Computed properties of Hg2ZnSSe2 (Cm)

This crystal was derived from Cd2ZnSSe2 (Cm; itself made from CdSe by substitution) by replacing Cd by Hg.

Method
The geometry is from PBE (VASP, 450 eV cutoff) under symmetry constraints. Values from the machine-learned potential MACE-MPA-0 follow a separate relaxation.

Computing times, on virtual CPUs of a shared server
Method | k-points | One run
PBE (VASP) | 6×6×5 | 3.2 min on 1 CPU
MACE-MPA-0 | n/a | under 1 s on 1 CPU
One run is the wall time to compute the 6-atom cell from scratch, at fixed geometry with those k-points, plus any analysis of its bands, orbitals and charges, which differs between methods.

The formation energy's elemental references include the S8 molecule.

Structure
The crystal is monoclinic (Cm). Its primitive cell in fractional coordinates:
a, b, c = 7.321, 7.321, 6.029 Å; α, β, γ = 114.11°, 114.11°, 33.57°
S 0.8242 0.8242 0.59
Zn 0.6732 0.6732 0.6652
Se 0.5082 0.5082 0.2772
Se 0.1679 0.1679 0.8865
Hg 0.9984 0.9984 0.9914
Hg 0.3281 0.3281 0.3397

Zn has 1 S at 2.35 and 3 Se at 2.49 to 2.52 Å.

Properties
Formation energy (eV/atom): PBE gives −0.349, MACE-MPA-0 gives −0.363
Volume per atom (Å³): PBE gives 26.93, MACE-MPA-0 gives 27.03
Bulk modulus (GPa): MACE-MPA-0 gives 47

It has no band gap in PBE. Local-orbital LDA in the program CP2K disagrees on the volume per atom, giving 24.70 Å³.

Stability
At 0 K, MACE-MPA-0 finds no imaginary vibration in a supercell of 48 atoms.